Computed properties of Ba2AlVO6 (Fm-3m)

Ba2AlVO6 was modelled from Sr2AlVO6 (Fm-3m) by replacing Sr by Ba.

Method
VASP relaxed the cell in PBEsol, with PBE PAW potentials (O, Al, V_sv, Ba_sv_GW), a 520 eV cutoff, Gaussian smearing of 0.02 eV. That geometry also served for the hybrid HSE06 (Quantum ESPRESSO).

Computing times, on virtual CPUs of a shared Intel Xeon server
Method | k-points | One run
PBEsol (VASP) | 6×6×6 | not given
r2SCAN (VASP) | 6×6×6 | not given
HSE06 (Quantum ESPRESSO) | 3×3×3 | 5 min on 12 CPUs
PBE0-1/3 (VASP) | 3×3×3 | not given
One run is the wall time to compute the 10-atom cell from scratch, at fixed geometry with those k-points, plus any analysis of its bands, orbitals and charges, which differs between methods.

For the thermal conductivity, force constants were fitted to randomly displaced supercells, with k-meshes of their own, for the phonons' Boltzmann equation with three-phonon, four-phonon and isotope scattering. The crystal is perfect, ordered and at its 0 K volume, and conduction and scattering by electrons are left out. With PBEsol, half of about 90 measured crystals came within a fifth and nine in ten within a factor of 1.7, not counting the softest and most anharmonic, for which no value is given. Heat that tunnels between modes is added, by Wigner's formula. Where vibrations are sensitive to thermal motion, as here, PBEsol has typically come out a sixth too low.

Structure
The crystal is cubic (Fm-3m). Its primitive cell in JSON:
{"lattice_angstrom": [[0.0, 3.8837, 3.8837], [3.8837, 0.0, 3.8837], [3.8837, 3.8837, 0.0]], "species": ["O", "O", "O", "O", "O", "O", "Al", "V", "Ba", "Ba"], "fractional": [[0.7462, 0.2538, 0.2538], [0.2538, 0.7462, 0.7462], [0.2538, 0.7462, 0.2538], [0.7462, 0.2538, 0.7462], [0.2538, 0.2538, 0.7462], [0.7462, 0.7462, 0.2538], [0.0, 0.0, 0.0], [0.5, 0.5, 0.5], [0.25, 0.25, 0.25], [0.75, 0.75, 0.75]]}

Properties
Property | Method and value
Band gap (eV) | PBEsol gives 1.38, HSE06 gives 2.69
Formation energy (eV/atom) | PBEsol gives −2.900
Volume per atom (Å³) | PBEsol gives 11.72
Mean lattice thermal conductivity at 300 K (W/(m K)) | PBEsol gives 5.68

In PBEsol the gap is indirect; the valence edge is mainly O p; the conduction edge is mainly V d. In Quantum ESPRESSO, PBEsol gives a mean lattice thermal conductivity at 300 K of 4.56 W/(m K). PBE0-1/3 typically makes a semiconductor's gap 1.1 eV too wide. The hybrid PBE0-1/3 in the program VASP disagrees on the band gap, giving 4.11 eV.

Stability
At 0 K, PBEsol finds no imaginary vibration at the zone centre.